Computed properties of BePbN2 (P-6m2)

BePbN2 was derived from BeGeN2 (P-6m2; itself made from BN by substitution) by replacing Ge by Pb.

Method
Structure relaxed by PBE+D3(BJ) in the program VASP.

Computing times, on virtual CPUs of a shared server
Method | k-points | One run
PBE+D3(BJ) (VASP) | 14×14×7 | not given
r2SCAN+D3(BJ) (GPAW) | 14×14×7 | 2.8 min on 4 CPUs
HSE06 (VASP) | 8×8×4 | not given
One run is the wall time to compute the 4-atom cell from scratch, at fixed geometry with those k-points, plus any analysis of its bands, orbitals and charges, which differs between methods.

A machine-learned potential finds that this structure, once disturbed, distorts and gains at least 1078 meV per atom. The density of states is a broadened average over interpolated bands, and can be 20% or more from the value at the Fermi level itself. The orbitals' densities at the program's own Fermi level add up to more than the PBE+D3(BJ) density of states. Two such values in three are over 10% too low, and some by half. The Fermi velocity is from interpolated bands, which at times puts it 10 to 20% too low.

Structure
The crystal is hexagonal (P-6m2). Its primitive cell in POSCAR format:
BePbN2
1.0
3.4551 0 0
-1.7275 2.9922 0
0 0 5.5865
Be N Pb
1 2 1
Direct
0 0 0
0.6667 0.3333 0
0.3333 0.6667 0.5
0 0 0.5

Properties
Method | Formation energy (eV/atom) | Volume per atom (Å³) | Density of states at E_F (states/eV per atom) | Mean Fermi velocity (10⁵ m/s)
PBE+D3(BJ) | 1.238 | 14.44 | 0.26 | 2.2

It has no band gap in PBE+D3(BJ), and the states at the Fermi level are mainly N p.

Stability
In PBE+D3(BJ) it is unstable against its elements.